Relaxed structures: SrH2

In SrH2, one Sr atom in 8 was replaced by K, Ca or La. All runs used one cell of 24 atoms, in which the atoms and the lattice relaxed.

SrH2 (Pnma), relaxed in r2SCAN+D4 (VASP):
{"group": "Pnma", "cell": {"a": 6.309, "b": 3.825, "c": 7.264}, "sites": [["H", "4c", 0.0269, 0.25, 0.1784], ["H", "4c", 0.1454, 0.25, 0.572], ["Sr", "4c", 0.2394, 0.75, 0.3882]]}

SrH2 (Pnma), relaxed in PBE+D3(BJ) (CP2K):
{"group": "Pnma", "cell": {"a": 6.27, "b": 3.817, "c": 7.23}, "sites": [["H", "4c", 0.0266, 0.25, 0.1807], ["H", "4c", 0.1462, 0.25, 0.572], ["Sr", "4c", 0.2398, 0.75, 0.3886]]}

K substituting for Sr in SrH2 (Pnma), 1 in 8, spin-polarized, relaxed in PBEsol (VASP):
24
Lattice="-5.9973 3.9818 -0.0573 5.9973 3.9818 0.0573 -0.0651 -3.9818 -7.1043" pbc="T T T"
H -2.061 0.995 -6.611
Sr -4.472 0.995 -6.488
Sr 1.466 0.995 -6.464
H 3.89 0.995 -6.503
H -0.089 -1.108 -5.705
H -0.089 3.099 -5.705
H 2.812 -0.92 -5.2
H 2.812 2.911 -5.2
H -5.001 0.995 -4.156
K -1.502 0.995 -4.21
Sr 4.436 0.995 -4.217
H 1.577 0.995 -4.088
H 4.912 2.891 -2.885
Sr -4.609 2.97 -2.926
Sr 1.388 3.003 -2.869
H -1.085 3.081 -2.943
H 3.014 0.995 -1.907
H 2.906 4.977 -1.781
H 0.088 0.995 -1.438
H 0.049 4.977 -1.406
H -4.031 2.994 -0.635
Sr -1.581 2.977 -0.638
H 1.967 2.979 -0.578
Sr 4.416 2.996 -0.581

K substituting for Sr in SrH2 (Pnma), 1 in 8, spin-polarized, relaxed in r2SCAN+D4 (VASP):
24
Lattice="-6.1736 3.9565 -0.0493 6.1736 3.9565 0.0493 -0.0567 -3.9565 -7.2088" pbc="T T T"
H -2.165 0.989 -6.737
H 3.976 0.989 -6.62
Sr -4.58 0.989 -6.534
Sr 1.531 0.989 -6.515
H -0.106 -1.12 -5.884
H -0.106 3.098 -5.884
H 2.874 -0.884 -5.132
H 2.874 2.862 -5.132
K -1.526 0.989 -4.31
Sr 4.634 0.989 -4.325
H 1.252 0.989 -4.146
H 0.999 4.946 -4.144
H -1.023 3.07 -2.989
H 5.15 2.865 -2.94
Sr -4.733 2.963 -2.924
Sr 1.44 2.972 -2.874
H 3.145 0.989 -2.111
H -3.131 0.989 -1.961
H 0.121 0.989 -1.382
H 0.09 4.946 -1.344
Sr -1.618 2.958 -0.689
H -4.079 2.978 -0.619
H 2.094 2.957 -0.57
Sr 4.555 2.977 -0.64

Ca substituting for Sr in SrH2 (Pnma), 1 in 8, relaxed in PBEsol (VASP):
24
Lattice="-6.1929 3.7847 0.0203 6.1929 3.7847 -0.0203 0.0233 -3.7847 -7.1327" pbc="T T T"
H 3.991 0.946 -6.631
H -2.074 0.946 -6.516
Sr -4.521 0.946 -6.303
Sr 1.591 0.946 -6.34
H -0.13 -0.966 -5.816
H -0.13 2.859 -5.816
H 2.973 2.877 -4.866
H -3.22 2.8 -4.845
Sr 4.726 0.946 -4.377
Ca -1.467 0.946 -4.316
H 0.824 0.946 -4.091
H 0.902 4.731 -4.079
H -0.928 -0.873 -3.091
H -0.928 2.765 -3.091
Sr -4.708 2.843 -2.777
Sr 1.485 2.834 -2.797
H -2.892 0.946 -2.327
H 3.273 0.946 -2.268
H 0.178 0.946 -1.277
H 0.153 4.731 -1.348
Sr -1.602 2.829 -0.785
Sr 4.59 2.848 -0.805
H -3.999 2.832 -0.505
H 2.194 2.845 -0.525

Ca substituting for Sr in SrH2 (Pnma), 1 in 8, relaxed in r2SCAN+D4 (VASP):
24
Lattice="-6.2575 3.7985 0.0204 6.2575 3.7985 -0.0204 0.0234 -3.7985 -7.1987" pbc="T T T"
H 4.028 0.95 -6.695
H -2.105 0.95 -6.575
Sr -4.568 0.95 -6.353
Sr 1.609 0.95 -6.396
H -0.134 -0.973 -5.902
H -0.134 2.873 -5.902
H -3.26 2.81 -4.863
H 2.998 2.888 -4.883
Ca -1.485 0.95 -4.356
Sr 4.776 0.95 -4.428
H 0.832 0.95 -4.131
H 0.904 4.748 -4.111
H -0.931 -0.877 -3.121
H -0.931 2.776 -3.121
Sr 1.499 2.844 -2.815
Sr -4.758 2.854 -2.795
H -2.921 0.95 -2.37
H 3.311 0.95 -2.319
H 0.183 0.95 -1.265
H 0.158 4.748 -1.331
Sr -1.62 2.839 -0.797
Sr 4.638 2.859 -0.818
H -4.033 2.844 -0.508
H 2.224 2.853 -0.528

Ca substituting for Sr in SrH2 (Pnma), 1 in 8, relaxed in PBE+D3(BJ) (CP2K):
24
Lattice="-6.2101 3.7875 0.0202 6.2101 3.7875 -0.0202 0.0231 -3.7875 -7.1583" pbc="T T T"
H 3.996 0.947 -6.657
H -2.077 0.947 -6.535
Sr 1.589 0.947 -6.362
Sr -4.534 0.947 -6.32
H -0.133 -0.971 -5.848
H -0.133 2.865 -5.848
H -3.227 2.796 -4.853
H 2.983 2.885 -4.873
Sr 4.736 0.947 -4.4
Ca -1.477 0.947 -4.33
H 0.826 0.947 -4.107
H 0.902 4.734 -4.09
H -0.931 -0.872 -3.104
H -0.931 2.766 -3.104
Sr -4.718 2.845 -2.784
Sr 1.492 2.836 -2.804
H -2.897 0.947 -2.346
H 3.285 0.947 -2.287
H 0.18 0.947 -1.273
H 0.156 4.734 -1.344
Sr -1.605 2.83 -0.79
Sr 4.606 2.851 -0.81
H -4.01 2.834 -0.506
H 2.201 2.847 -0.526

La substituting for Sr in SrH2 (Pnma), 1 in 8, spin-polarized, relaxed in PBEsol (VASP):
24
Lattice="-6.187 3.8304 -0.0052 6.187 3.8304 0.0052 -0.0058 -3.8304 -7.1849" pbc="T T T"
H -2.177 0.958 -6.599
H 4.05 0.958 -6.648
Sr -4.625 0.958 -6.408
Sr 1.608 0.958 -6.41
H -0.216 -0.845 -5.78
H -0.216 2.76 -5.78
H -3.193 2.818 -4.906
H 2.994 2.927 -4.901
La -1.494 0.958 -4.392
Sr 4.689 0.958 -4.336
H 0.841 0.958 -4.121
H 0.91 4.788 -4.118
H -0.928 -0.904 -3.112
H -0.928 2.819 -3.112
Sr -4.685 2.869 -2.815
Sr 1.502 2.876 -2.81
H -2.886 0.958 -2.358
H 3.252 0.958 -2.239
H 0.132 0.958 -1.381
H 0.154 4.788 -1.39
Sr -1.59 2.88 -0.783
Sr 4.597 2.866 -0.778
H -4.023 2.872 -0.523
H 2.164 2.874 -0.518

La substituting for Sr in SrH2 (Pnma), 1 in 8, spin-polarized, relaxed in r2SCAN+D4 (VASP):
24
Lattice="-6.2588 3.8361 -0.005 6.2588 3.8361 0.005 -0.0056 -3.8361 -7.253" pbc="T T T"
H -2.21 0.959 -6.665
H 4.075 0.959 -6.719
Sr -4.675 0.959 -6.452
Sr 1.626 0.959 -6.463
H -0.217 -0.863 -5.881
H -0.217 2.782 -5.881
H -3.242 2.825 -4.916
H 3.017 2.929 -4.911
La -1.514 0.959 -4.44
Sr 4.742 0.959 -4.397
H 0.848 0.959 -4.159
H 0.908 4.795 -4.15
H -0.93 -0.904 -3.148
H -0.93 2.822 -3.148
Sr -4.74 2.875 -2.829
Sr 1.519 2.88 -2.824
H -2.918 0.959 -2.406
H 3.297 0.959 -2.298
H 0.163 4.795 -1.362
H 0.142 0.959 -1.343
Sr -1.61 2.882 -0.804
Sr 4.648 2.873 -0.799
H -4.055 2.877 -0.523
H 2.204 2.877 -0.518
